Crystal record: CdHgZn2O4 (R3m)

CdHgZn2O4 was derived from CdHgZn2Te4 (R3m; itself made from ZnTe by substitution) by replacing Te by O.

r2SCAN: meta-GGA DFT (our DFT code), gave the structure
HSE06: hybrid DFT (our DFT code), relaxed for itself
PBEsol: plane-wave DFT (our DFT code), relaxed for itself
SevenNet-0: machine-learned potential, relaxed for itself

Computing times, on virtual CPUs of a shared AMD EPYC server
Method | k-points | One run
r2SCAN (our DFT code) | 9×9×9 | 97 s on 1 CPU
PBEsol (our DFT code) | 9×9×9 | 52 s on 1 CPU
r2SCAN+D3(BJ)-ATM (our DFT code) | 9×9×9 | 45 s on 1 CPU
B1WC (VASP) | 5×5×5 | not given
HSE06 (our DFT code) | 5×5×5 | 55 s on 2 CPUs
SevenNet-0 | n/a | under 1 s on 1 CPU
One run is the wall time to compute the 8-atom cell from scratch, at fixed geometry with those k-points, plus any analysis of its bands, orbitals and charges, which differs between methods. Semilocal runs correct the energies, forces and stresses of HSE06 (our DFT code) for a coarse k-mesh, and a single run's time leaves them out.

Spin-orbit coupling is left out of the properties listed below, though the crystal holds Hg. The HSE06 k-mesh is coarse, which can put its gap about 0.1 eV off.

Band gap (eV): r2SCAN gives 0.00, HSE06 gives 0.48, PBEsol gives 0.00
Formation energy (eV/atom): r2SCAN gives −1.103, HSE06 gives −0.987, PBEsol gives −0.986, SevenNet-0 gives −0.991
Volume per atom (Å³): r2SCAN gives 14.08, HSE06 gives 14.23, PBEsol gives 13.97, SevenNet-0 gives 14.85
Bulk modulus (GPa): SevenNet-0 gives 101
Harmonic-mean electron mass (m_e): HSE06 gives 0.135
Harmonic-mean hole mass (m_e): HSE06 gives 0.53
Highest TO phonon at Γ (cm⁻¹): r2SCAN gives 577, PBEsol gives 558, SevenNet-0 gives 513

It has no band gap in r2SCAN.

At 0 K, r2SCAN finds a vibration that is very soft or unstable.

The crystal is trigonal (R3m). Its primitive cell in extended XYZ format, in Å:
8
Lattice="1.6743 2.9 0 -1.6743 2.9 0 0 -1.9334 11.6028" pbc="T T T"
Zn 0 1.933 10.312
Zn 0 1.933 1.276
Cd 0 3.867 7.505
O 0 3.867 9.686
O 0 0 6.542
O 0 1.933 3.191
O 0 3.867 0.651
Hg 0 0 4.348

Zn has 4 O at 1.92 to 2.03 Å; Cd has 4 O at 2.16 to 2.18 Å; Hg has 4 O at 2.19 to 2.25 Å.